Relaxed structures: AlGa3N2P2

One point defect at a time was put into strained AlGa3N2P2: Al-on-Ga antisite (site 1 of 3); P vacancy (next to 3 Al and 1 Ga). The perfect cell has 32 atoms. Its lattice was held, and the atoms relaxed.

AlGa3N2P2 (P3m1), under +2.4% of biaxial strain in the (0001) plane, relaxed in PBEsol:
{"group": "P3m1", "cell": {"a": 3.585, "c": 11.524}, "sites": [["Al", "1b", "1/3", "2/3", 0.7286], ["Ga", "1a", 0, 0, 0.0162], ["Ga", "1a", 0, 0, 0.5187], ["Ga", "1b", "1/3", "2/3", 0.2321], ["N", "1b", "1/3", "2/3", 0.0627], ["N", "1b", "1/3", "2/3", 0.5646], ["P", "1a", 0, 0, 0.3145], ["P", "1a", 0, 0, 0.8126]]}

A neutral Al-on-Ga antisite (site 1 of 3) in AlGa3N2P2 (P3m1), under +2.4% of biaxial strain in the (0001) plane, 32-atom cell, relaxed in PBEsol:
{"group": "P3m1", "cell": {"a": 7.17, "c": 11.524}, "sites": [["Al", "1a", 0, 0, 0.5245], ["Al", "1b", "1/3", "2/3", 0.7287], ["Al", "3d", 0.3333, 0.1666, 0.728], ["Ga", "1a", 0, 0, 0.0162], ["Ga", "1b", "1/3", "2/3", 0.2323], ["Ga", "3d", 0.002, 0.501, 0.5182], ["Ga", "3d", 0.3308, 0.1654, 0.2321], ["Ga", "3d", 0.5001, 0.0003, 0.0162], ["N", "1b", "1/3", "2/3", 0.0627], ["N", "1b", "1/3", "2/3", 0.5646], ["N", "3d", 0.3241, 0.1621, 0.5639], ["N", "3d", 0.3331, 0.1665, 0.0626], ["P", "1a", 0, 0, 0.3175], ["P", "1a", 0, 0, 0.8122], ["P", "3d", 0.5002, 0.0004, 0.8121], ["P", "3d", 0.5004, 0.0009, 0.314]]}

A neutral P vacancy (next to 3 Al and 1 Ga) in AlGa3N2P2 (P3m1), under +2.4% of biaxial strain in the (0001) plane, 32-atom cell, relaxed in PBEsol:
{"group": "P3m1", "cell": {"a": 7.17, "c": 11.524}, "sites": [["Al", "1b", "1/3", "2/3", 0.7288], ["Al", "3d", 0.306, 0.153, 0.7281], ["Ga", "1a", 0, 0, 0.0352], ["Ga", "1a", 0, 0, 0.515], ["Ga", "1b", "1/3", "2/3", 0.2327], ["Ga", "3d", 0.001, 0.5005, 0.5199], ["Ga", "3d", 0.0035, 0.5018, 0.0156], ["Ga", "3d", 0.3363, 0.1682, 0.2322], ["N", "1b", "1/3", "2/3", 0.0628], ["N", "1b", "1/3", "2/3", 0.5649], ["N", "3d", 0.3286, 0.1643, 0.5647], ["N", "3d", 0.333, 0.1665, 0.0601], ["P", "1a", 0, 0, 0.3102], ["P", "3d", 0.0003, 0.5002, 0.3145], ["P", "3d", 0.5015, 0.0031, 0.8108]]}
